Hexagonal Gd6Hf3W4Fe from first principles

The starting structure is that of Hf9W4Fe (P63/mmc), with the Hf on one of its sites replaced by Gd.

Method
VASP relaxed the atoms and the lattice in PBE+U, with PBE PAW potentials (Fe_pv, Gd, Hf_pv, W_sv), a 520 eV cutoff, Gaussian smearing of 0.1 eV, U = 6 eV on Gd f and 4×4×3 k-points along the computed cell's own vectors. The spins are collinear and spin–orbit coupling is left out, so no moment has an orbital part. An atom's moment is the part within a sphere round it, so the atoms' moments needn't add up to the cell's. In a test, such moments on V to Ni lay typically 0.2 to 0.4 μB from measured ordered moments.

Computing times, on virtual CPUs of a shared Intel Xeon server
Method | k-points | Work | Runs | Total CPU time
PBE+U (VASP) | 4×4×3 | 1 cell of 28 atoms, relaxed | 5 | 77 h
A total includes any relaxation, mostly from another method's geometry, and further runs for band edges, spin states, other properties or references, whose cells and meshes can differ.

The PBE+U formation energy is against the pure elements, each relaxed by the same method, and has no fitted corrections. In a test on known compounds, such values lay typically 0.05 eV per atom from measured enthalpies, and over 0.18 in one case of ten.

Results
Net spin moment of the 28-atom cell: PBE+U gives 87.54 μB
Formation energy: PBE+U gives 0.281 eV/atom
Volume: PBE+U gives 22.67 Å³ per atom

In PBE+U the state given has antiparallel spins that don't cancel, and no gap or one of under 0.1 eV. Its spins started with sizes of 3 μB on Fe and 7 μB on Gd. The crystal was first relaxed from a start with the spin of Gd opposed to those of the 3d metals, and one other pattern of signs was then tried at that geometry. That ended with much the same moments as the first. An order that wasn't tried may lie lower. The relaxation kept the symmetry of the atoms and their starting spins. Any distortions of under 0.02 Å were then averaged out.

As the formation energy is positive, the crystal is unstable against its elements in this method.

Structure
The crystal is hexagonal, P63/mmc (No. 194), with a = 9.009 Å, c = 9.031 Å. These and the sites are of the conventional cell, and the computed one has 28 atoms.

Element | Site | Position | Spin moment in PBE+U (μB)
Fe | 2c | 1/3, 2/3, 1/4 | −0.99
Gd | 12k | 0.2031, 0.4061, 0.0557 | 6.99
Hf | 6h | 0.5463, 0.0927, 1/4 | 0.01
W | 6h | 0.2138, 0.1069, 1/4 | 0.01
W | 2a | 0, 0, 0 | −0.04